Computed properties of YPdAgGe2 (I-4m2)

This crystal was built from YPdZnGe2 (I-4m2) by replacing Zn by Ag.

Structure relaxed by r2SCAN in a DFT program. Relaxed separately: the hybrid HSE06, PBEsol and the machine-learned potential MACE-MPA-0.

Computing times, on virtual CPUs of a shared AMD EPYC server
Method | k-points | One run
r2SCAN | 10×10×10 | 81 s on 1 CPU
PBEsol | 10×10×10 | 49 s on 1 CPU
r2SCAN+SOC | 10×10×10 | 92 s on 2 CPUs
HSE06 | 8×8×8 | 59 s on 6 CPUs
MACE-MPA-0 | n/a | under 1 s on 1 CPU
One run is the wall time to compute the 5-atom cell from scratch, at fixed geometry with those k-points, plus any analysis of its bands, orbitals and charges, which differs between methods.

HSE06 tends to make a metal's bands too wide and its moments too large, so a GGA is often nearer to measurement. The density of states is a broadened average over interpolated bands, and can be 20% or more from the value at the Fermi level itself.

The crystal is tetragonal (I-4m2). Its primitive cell in JSON:
{"lattice_angstrom": [[0.0, -4.1856, 0.0], [-4.1856, 0.0, 0.0], [2.0928, -2.0928, -5.3605]], "species": ["Ag", "Ge", "Ge", "Y", "Pd"], "fractional": [[0.75, 0.75, 0.5], [0.3881, 0.6119, 0.2238], [0.6119, 0.3881, 0.7762], [0.0, 0.0, 0.0], [0.25, 0.25, 0.5]]}

Property | Method and value
Formation energy (eV/atom) | r2SCAN gives −0.616, HSE06 gives −0.679, PBEsol gives −0.641, MACE-MPA-0 gives −0.582
Volume per atom (Å³) | r2SCAN gives 18.78, HSE06 gives 18.81, PBEsol gives 18.33, MACE-MPA-0 gives 19.10
Bulk modulus (GPa) | HSE06 gives 109, PBEsol gives 115, MACE-MPA-0 gives 93
Density of states at E_F (states/eV per atom) | r2SCAN gives 0.31, HSE06 gives 0.26, PBEsol gives 0.32
Shear modulus (GPa) | HSE06 gives 43, PBEsol gives 44, MACE-MPA-0 gives 32
Debye temperature from elasticity (K) | HSE06 gives 292, PBEsol gives 293, MACE-MPA-0 gives 253

It has no band gap in r2SCAN, and the states at the Fermi level are mainly Ge p and Y d. It has none in HSE06 either.

At 0 K, r2SCAN finds no imaginary vibration at the zone centre.